Computed properties of Ni5AgCu4Sb2 (Cm)

This crystal was built from Ni5AgCu4Sn2 (Cm; itself made from Ni3Sn by substitution) by replacing Sn by Sb.

Method
Our DFT code relaxed the cell in r2SCAN, with our DFT code's soft PAW datasets, plane waves to 500 eV, Gaussian smearing of 0.1 eV. A copy was also relaxed with the hybrid HSE06 (our DFT code) and PBEsol (our DFT code).

Computing times, on virtual CPUs of a shared AMD EPYC server
Method | k-points | One run
r2SCAN (our DFT code) | 7×7×6 | 2.8 min on 2 CPUs
r2SCAN (VASP) | 7×7×6 | not given
PBEsol (our DFT code) | 7×7×6 | 3 min on 1 CPU
r2SCAN (our DFT code, second run) | 7×7×6 | 2.5 min on 1 CPU
HSE06 (our DFT code) | 7×7×6 | 3.4 min on 12 CPUs
One run is the wall time to compute the 12-atom cell from scratch, at fixed geometry with those k-points, plus any analysis of its bands, orbitals and charges, which differs between methods.

A machine-learned potential finds that this structure, once disturbed, distorts and gains at least 13 meV per atom. The properties listed below are for a state with no moment on Ni. HSE06 tends to make a metal's bands too wide and its moments too large, so a GGA is often nearer to measurement. The density of states is a broadened average over interpolated bands, and can be 20% or more from the value at the Fermi level itself.

Structure
data_Ni5AgCu4Sb2
_symmetry_space_group_name_H-M 'Cm'
_symmetry_Int_Tables_number 8
_cell_length_a 14.024
_cell_length_b 4.268
_cell_length_c 5.682
_cell_angle_alpha 90
_cell_angle_beta 113.67
_cell_angle_gamma 90
loop_
_atom_site_label
_atom_site_fract_x
_atom_site_fract_y
_atom_site_fract_z
Ni1 0.5056 0 0.7474
Ni2 0.5013 0 0.259
Ni3 0.8225 0 0.0784
Ni4 0.8275 0 0.569
Ni5 0.1739 0 0.4218
Cu1 0 0 0.497
Cu2 0.3436 0 0.8445
Cu3 0.6575 0 0.1588
Cu4 0.1659 0 0.9259
Ag1 0.9951 0 0.9991
Sb1 0.341 0 0.3445
Sb2 0.6659 0 0.6546

Properties
Formation energy (eV/atom): r2SCAN gives 0.043, HSE06 gives −0.039, PBEsol gives −0.008
Volume per atom (Å³): r2SCAN gives 12.98, HSE06 gives 13.14, PBEsol gives 12.80
Density of states within 0.4 eV of E_F (states/eV per atom): r2SCAN gives 0.51, HSE06 gives 0.34, PBEsol gives 0.54

It has no band gap in r2SCAN. It has none in HSE06 either.

Stability
At 0 K, the machine-learned potential MACE-MPA-0 finds a vibration that is very soft or unstable. In r2SCAN it is unstable against its elements.